Relaxed structures: NbMoAl6

One point defect at a time was put into NbMoAl6: Al vacancy (next to 8 Al and 4 Nb); O interstitial. The perfect cell has 32 atoms. Its lattice was held, and the atoms relaxed.

A neutral Al vacancy (next to 8 Al and 4 Nb) in NbMoAl6 (P4/mmm), 32-atom cell, relaxed in PBE (GPAW):
{"group": "I4/mmm", "cell": {"a": 7.665, "c": 16.997}, "sites": [["Al", "2b", 0, 0, 0.5], ["Al", "4c", 0, 0.5, 0], ["Al", "8f", 0.25, 0.25, 0.25], ["Al", "16n", 0, 0.2456, 0.122], ["Al", "16n", 0, 0.2511, 0.3742], ["Mo", "4d", 0, 0.5, 0.25], ["Mo", "4e", 0, 0, 0.2493], ["Nb", "8h", 0.2477, 0.2477, 0.5]]}

A neutral O interstitial in NbMoAl6 (P4/mmm), 32-atom cell, relaxed in PBE (GPAW):
{"group": "I4mm", "cell": {"a": 7.665, "c": 16.997}, "sites": [["Al", "2a", 0, 0, 0.2516], ["Al", "2a", 0, 0, 0.7516], ["Al", "4b", 0, 0.5, 0.2536], ["Al", "8c", 0.2494, 0.2494, 0.9996], ["Al", "8d", 0, 0.2466, 0.1254], ["Al", "8d", 0, 0.2494, 0.3736], ["Al", "8d", 0, 0.251, 0.8724], ["Al", "8d", 0, 0.2628, 0.6309], ["Mo", "8c", 0.2412, 0.2412, 0.2488], ["Nb", "2a", 0, 0, 0.4912], ["Nb", "2a", 0, 0, 0.9982], ["Nb", "4b", 0, 0.5, 0.0008], ["O", "2a", 0, 0, 0.6214]]}
